Relaxed structures: CdZnV2O7

Biaxial strain was applied to CdZnV2O7 in the (001) plane. Positive strain is tensile. Indices refer to the conventional cell of the ordered crystal (C2). The atoms and the rest of the lattice relaxed, so that the only stress is the imposed one.

CdZnV2O7 (C2), relaxed in LDA (Quantum ESPRESSO):
{"group": "C2", "cell": {"a": 6.572, "b": 8.621, "c": 4.925, "beta": 102.04}, "sites": [["Cd", "2b", 0, 0.7028, 0.5], ["O", "2a", 0, 0.9636, 0], ["O", "4c", 0.0902, 0.5036, 0.7821], ["O", "4c", 0.2086, 0.1665, 0.73], ["O", "4c", 0.2393, 0.3412, 0.299], ["V", "4c", 0.2376, 0.9978, 0.9054], ["Zn", "2b", 0, 0.3155, 0.5]]}

CdZnV2O7 (C2), +0.75% biaxial strain in the (001) plane, relaxed in LDA (Quantum ESPRESSO):
{"group": "C2", "cell": {"a": 6.622, "b": 8.684, "c": 4.891, "beta": 102.55}, "sites": [["Cd", "2b", 0, 0.7021, 0.5], ["O", "2a", 0, 0.9631, 0], ["O", "4c", 0.0914, 0.5031, 0.7814], ["O", "4c", 0.2074, 0.1657, 0.729], ["O", "4c", 0.2408, 0.3429, 0.3021], ["V", "4c", 0.2349, 0.9977, 0.9043], ["Zn", "2b", 0, 0.3162, 0.5]]}

CdZnV2O7 (C2), +1.5% biaxial strain in the (001) plane, relaxed in LDA (Quantum ESPRESSO):
{"group": "C2", "cell": {"a": 6.672, "b": 8.749, "c": 4.857, "beta": 103.07}, "sites": [["Cd", "2b", 0, 0.7014, 0.5], ["O", "2a", 0, 0.9626, 0], ["O", "4c", 0.0925, 0.5026, 0.781], ["O", "4c", 0.2058, 0.1649, 0.7279], ["O", "4c", 0.2424, 0.3446, 0.3053], ["V", "4c", 0.2323, 0.9976, 0.903], ["Zn", "2b", 0, 0.3169, 0.5]]}

CdZnV2O7 (C2), +2.25% biaxial strain in the (001) plane, relaxed in LDA (Quantum ESPRESSO):
{"group": "C2", "cell": {"a": 6.721, "b": 8.814, "c": 4.824, "beta": 103.58}, "sites": [["Cd", "2b", 0, 0.7006, 0.5], ["O", "2a", 0, 0.9622, 0], ["O", "4c", 0.0935, 0.5021, 0.7808], ["O", "4c", 0.2042, 0.164, 0.7266], ["O", "4c", 0.2442, 0.3462, 0.3087], ["V", "4c", 0.2297, 0.9975, 0.9015], ["Zn", "2b", 0, 0.3175, 0.5]]}

CdZnV2O7 (C2), +2.25% biaxial strain in the (001) plane, other dimensions held, relaxed in LDA (Quantum ESPRESSO):
{"group": "C2", "cell": {"a": 6.721, "b": 8.814, "c": 4.93, "beta": 102.3}, "sites": [["Cd", "2b", 0, 0.6994, 0.5], ["O", "2a", 0, 0.9654, 0], ["O", "4c", 0.0958, 0.5024, 0.7848], ["O", "4c", 0.2064, 0.1631, 0.7272], ["O", "4c", 0.2438, 0.3458, 0.3057], ["V", "4c", 0.2322, 0.9976, 0.9031], ["Zn", "2b", 0, 0.3174, 0.5]]}
